Relaxed structures: Ta3W3Mo

In Ta3W3Mo, one W atom in 12 (site 1 of 3) was replaced by Nb, Re or Bi. All runs used one cell of 28 atoms, in which the atoms and the lattice relaxed.

Ta3W3Mo (Cm), relaxed in HSE06:
{"group": "Cm", "cell": {"a": 4.603, "b": 3.208, "c": 15.887, "beta": 98.29}, "sites": [["Mo", "2a", 0.4995, 0.5, 0.9991], ["Ta", "2a", 0.0709, 0.5, 0.1417], ["Ta", "2a", 0.2837, 0, 0.5678], ["Ta", "2a", 0.3594, 0.5, 0.7186], ["W", "2a", 0.1432, 0, 0.2861], ["W", "2a", 0.2115, 0.5, 0.4235], ["W", "2a", 0.4318, 0, 0.8631]]}

Nb substituting for W (site 1 of 3) in Ta3W3Mo (Cm), 1 in 12, relaxed in r2SCAN:
28
Lattice="3.2151 -4.6038 0.0043 3.2151 4.6038 -0.0043 0 -2.3167 15.8076" pbc="T T T"
Mo 1.615 -2.302 0.008
Mo 4.815 -2.302 0.008
Ta 3.215 -2.305 2.248
Ta 1.608 -0.002 2.256
Ta 4.822 -0.002 2.256
Ta 3.215 2.3 2.252
W 3.215 -4.606 4.53
W 1.607 -2.306 4.528
W 4.823 -2.306 4.528
W 3.215 -0.005 4.525
W 3.215 -2.306 6.696
W 1.608 -0.005 6.696
W 4.822 -0.005 6.696
W 3.215 2.297 6.691
Ta 3.215 -4.611 8.97
Ta 1.608 -2.309 8.968
Ta 4.822 -2.309 8.968
Ta 3.215 -0.007 8.966
Ta 1.597 -0.012 11.329
Ta 4.833 -0.012 11.329
Ta 3.215 2.291 11.348
Ta 3.215 -2.315 11.353
W 3.215 -4.618 13.636
W 1.607 -2.316 13.638
W 4.823 -2.316 13.638
Nb 3.215 -0.014 13.643
Mo 3.215 -6.917 15.807
Mo 3.215 -2.321 15.802

Nb substituting for W (site 1 of 3) in Ta3W3Mo (Cm), 1 in 12, relaxed in PBEsol:
28
Lattice="3.1951 -4.5622 0.0039 3.1951 4.5622 -0.0039 0 -2.2945 15.7637" pbc="T T T"
Mo 1.604 -2.281 0.006
Mo 4.786 -2.281 0.006
Ta 3.195 -2.283 2.24
Ta 1.598 -0.002 2.246
Ta 4.793 -0.002 2.246
Ta 3.195 2.279 2.242
W 3.195 -4.565 4.514
W 1.597 -2.284 4.512
W 4.793 -2.284 4.512
W 3.195 -0.005 4.51
W 3.195 -2.286 6.681
W 1.598 -0.005 6.681
W 4.792 -0.005 6.681
W 3.195 2.276 6.677
Ta 3.195 -4.569 8.947
Ta 1.598 -2.288 8.945
Ta 4.792 -2.288 8.945
Ta 3.195 -0.007 8.943
Ta 3.195 -2.293 11.322
Ta 1.589 -0.011 11.303
Ta 4.801 -0.011 11.303
Ta 3.195 2.273 11.317
W 3.195 -4.574 13.597
W 1.597 -2.293 13.599
W 4.793 -2.293 13.599
Nb 3.195 -0.012 13.604
Mo 3.195 -6.852 15.763
Mo 3.195 -2.299 15.759

Nb substituting for W (site 1 of 3) in Ta3W3Mo (Cm), 1 in 12, relaxed in HSE06:
28
Lattice="3.2106 -4.616 0.0035 3.2106 4.616 -0.0035 0 -2.3203 15.7299" pbc="T T T"
Mo 1.613 -2.308 0.007
Mo 4.808 -2.308 0.007
Ta 3.211 -2.31 2.225
Ta 1.606 -0.002 2.237
Ta 4.816 -0.002 2.237
Ta 3.211 2.307 2.235
W 3.211 -4.618 4.504
W 1.605 -2.311 4.503
W 4.817 -2.311 4.503
W 3.211 -0.005 4.5
W 3.211 -2.311 6.657
W 1.606 -0.003 6.657
W 4.816 -0.003 6.657
W 3.211 2.304 6.651
Ta 3.211 -4.621 8.925
Ta 1.606 -2.313 8.925
Ta 4.816 -2.313 8.925
Ta 3.211 -0.005 8.923
Ta 3.211 -2.319 11.303
Ta 1.594 -0.011 11.276
Ta 4.828 -0.011 11.276
Ta 3.211 2.299 11.298
W 3.211 -4.629 13.583
W 1.605 -2.321 13.585
W 4.816 -2.321 13.585
Nb 3.211 -0.013 13.59
Mo 3.211 -6.933 15.728
Mo 3.211 -2.324 15.724

Re substituting for W (site 1 of 3) in Ta3W3Mo (Cm), 1 in 12, relaxed in r2SCAN:
28
Lattice="3.2039 -4.5924 -0.0009 3.2039 4.5924 0.0009 0 -2.2932 15.7926" pbc="T T T"
Ta 3.204 -2.296 2.242
Ta 1.602 0 2.237
Ta 4.806 0 2.237
Ta 3.204 2.296 2.239
W 3.204 -4.592 4.52
W 1.602 -2.295 4.519
W 4.806 -2.295 4.519
W 3.204 0.001 4.521
W 3.204 -2.295 6.695
W 1.602 0.001 6.694
W 4.806 0.001 6.694
W 3.204 2.297 6.696
Ta 3.204 -4.591 8.971
Ta 1.602 -2.295 8.972
Ta 4.806 -2.295 8.972
Ta 3.204 0.001 8.974
Ta 3.204 -2.298 11.356
Ta 1.609 0.003 11.369
Ta 4.798 0.003 11.369
Ta 3.204 2.304 11.357
W 3.204 -4.589 13.619
W 1.602 -2.293 13.616
W 4.806 -2.293 13.616
Re 3.204 0.003 13.604
Mo 3.204 -2.291 15.77
Mo 1.603 0.003 15.769
Mo 4.805 0.003 15.769
Mo 3.204 2.298 15.77

Re substituting for W (site 1 of 3) in Ta3W3Mo (Cm), 1 in 12, relaxed in PBEsol:
28
Lattice="3.1826 -4.5595 0.0006 3.1826 4.5595 -0.0006 0 -2.2819 15.739" pbc="T T T"
Ta 3.183 -2.28 2.233
Ta 1.591 0 2.227
Ta 4.774 0 2.227
Ta 3.183 2.279 2.228
W 3.183 -4.56 4.503
W 1.591 -2.28 4.502
W 4.774 -2.28 4.502
W 3.183 0 4.502
W 3.183 -2.281 6.676
W 1.591 -0.001 6.674
W 4.774 -0.001 6.674
W 3.183 2.279 6.676
Ta 3.183 -4.561 8.942
Ta 1.591 -2.282 8.943
Ta 4.774 -2.282 8.943
Ta 3.183 -0.002 8.944
Ta 3.183 -2.285 11.318
Ta 1.597 -0.001 11.328
Ta 4.768 -0.001 11.328
Ta 3.183 2.282 11.317
W 3.183 -4.561 13.573
W 1.591 -2.282 13.57
W 4.774 -2.282 13.57
Re 3.183 -0.002 13.558
Mo 3.183 -2.28 15.717
Mo 1.592 -0.002 15.715
Mo 4.773 -0.002 15.715
Mo 3.183 2.276 15.716

Re substituting for W (site 1 of 3) in Ta3W3Mo (Cm), 1 in 12, relaxed in HSE06:
28
Lattice="3.2025 -4.596 -0.0005 3.2025 4.596 0.0005 0 -2.2963 15.7267" pbc="T T T"
Ta 3.202 -2.297 2.227
Ta 1.601 0 2.221
Ta 4.804 0 2.221
Ta 3.202 2.298 2.222
W 3.202 -4.597 4.5
W 1.602 -2.298 4.499
W 4.803 -2.298 4.499
W 3.202 0.001 4.5
W 3.202 -2.297 6.662
W 1.601 0.001 6.661
W 4.804 0.001 6.661
W 3.202 2.299 6.664
Ta 3.202 -4.594 8.935
Ta 1.601 -2.297 8.935
Ta 4.804 -2.297 8.935
Ta 3.202 0.001 8.938
Ta 3.202 -2.303 11.309
Ta 1.61 0.002 11.325
Ta 4.795 0.002 11.325
Ta 3.202 2.305 11.309
W 3.202 -4.594 13.573
W 1.601 -2.297 13.57
W 4.804 -2.297 13.57
Re 3.202 0.001 13.557
Mo 3.202 -2.295 15.704
Mo 1.602 0.002 15.702
Mo 4.803 0.002 15.702
Mo 3.202 2.298 15.704

Bi substituting for W (site 1 of 3) in Ta3W3Mo (Cm), 1 in 12, relaxed in r2SCAN:
28
Lattice="3.2385 -4.6042 -0.0001 3.2385 4.6042 0.0001 0 -2.3016 15.8922" pbc="T T T"
Mo 3.238 0.028 0.022
Mo 3.238 4.573 0.022
Mo 1.656 -2.305 0.072
Mo 4.821 -2.305 0.072
Ta 3.238 -2.304 2.29
Ta 1.62 -0.001 2.293
Ta 4.857 -0.001 2.293
Ta 3.238 2.302 2.295
W 3.238 -4.604 4.561
W 1.619 -2.302 4.561
W 4.858 -2.302 4.561
W 3.238 0 4.559
W 3.238 -2.296 6.727
W 1.62 0 6.724
W 4.857 0 6.724
W 3.238 2.296 6.726
Ta 3.238 -4.603 8.954
Ta 1.618 -2.301 9.001
Ta 4.859 -2.301 9.001
Ta 3.238 -0.001 8.996
Ta 1.552 0.003 11.316
Ta 4.925 0.003 11.316
Ta 3.238 -2.288 11.417
Ta 3.238 2.294 11.412
W 3.238 -4.604 13.732
W 1.619 -2.302 13.7
W 4.858 -2.302 13.7
Bi 3.238 0.001 13.658

Bi substituting for W (site 1 of 3) in Ta3W3Mo (Cm), 1 in 12, relaxed in PBEsol:
28
Lattice="3.221 -4.5665 0.0002 3.221 4.5665 -0.0002 0 -2.284 15.8251" pbc="T T T"
Mo 3.221 0.023 0.024
Mo 3.221 4.54 0.023
Mo 1.649 -2.286 0.07
Mo 4.793 -2.286 0.07
Ta 3.221 -2.285 2.28
Ta 1.611 -0.001 2.28
Ta 4.831 -0.001 2.28
Ta 3.221 2.283 2.28
W 3.221 -4.567 4.539
W 1.61 -2.283 4.539
W 4.832 -2.283 4.539
W 3.221 0 4.536
W 3.221 -2.278 6.702
W 1.611 0 6.698
W 4.831 0 6.698
W 3.221 2.277 6.701
Ta 3.221 -4.566 8.922
Ta 1.61 -2.283 8.968
Ta 4.832 -2.283 8.968
Ta 3.221 -0.001 8.961
Ta 1.545 0.002 11.268
Ta 4.897 0.002 11.268
Ta 3.221 -2.272 11.366
Ta 3.221 2.275 11.36
W 1.61 -2.284 13.645
W 4.832 -2.284 13.645
Bi 3.221 0 13.6
W 3.221 -4.567 13.673

Bi substituting for W (site 1 of 3) in Ta3W3Mo (Cm), 1 in 12, relaxed in HSE06:
28
Lattice="3.2308 -4.6112 -0.0001 3.2308 4.6112 0.0001 0 -2.3052 15.8379" pbc="T T T"
Mo 3.231 0.036 0.019
Mo 3.231 4.571 0.019
Mo 1.65 -2.309 0.067
Mo 4.812 -2.309 0.067
Ta 3.231 -2.307 2.271
Ta 1.616 -0.001 2.278
Ta 4.845 -0.001 2.278
Ta 3.231 2.306 2.283
W 3.231 -4.611 4.545
W 1.615 -2.306 4.545
W 4.847 -2.306 4.545
W 3.231 0 4.543
W 3.231 -2.3 6.699
W 1.616 0.001 6.696
W 4.845 0.001 6.696
W 3.231 2.301 6.698
Ta 3.231 -4.609 8.922
Ta 1.614 -2.305 8.969
Ta 4.848 -2.305 8.969
Ta 3.231 -0.001 8.963
Ta 1.549 0.003 11.282
Ta 4.912 0.003 11.282
Ta 3.231 -2.29 11.389
Ta 3.231 2.297 11.383
Bi 3.231 0.001 13.619
W 3.231 -4.611 13.703
W 1.615 -2.305 13.662
W 4.846 -2.305 13.662
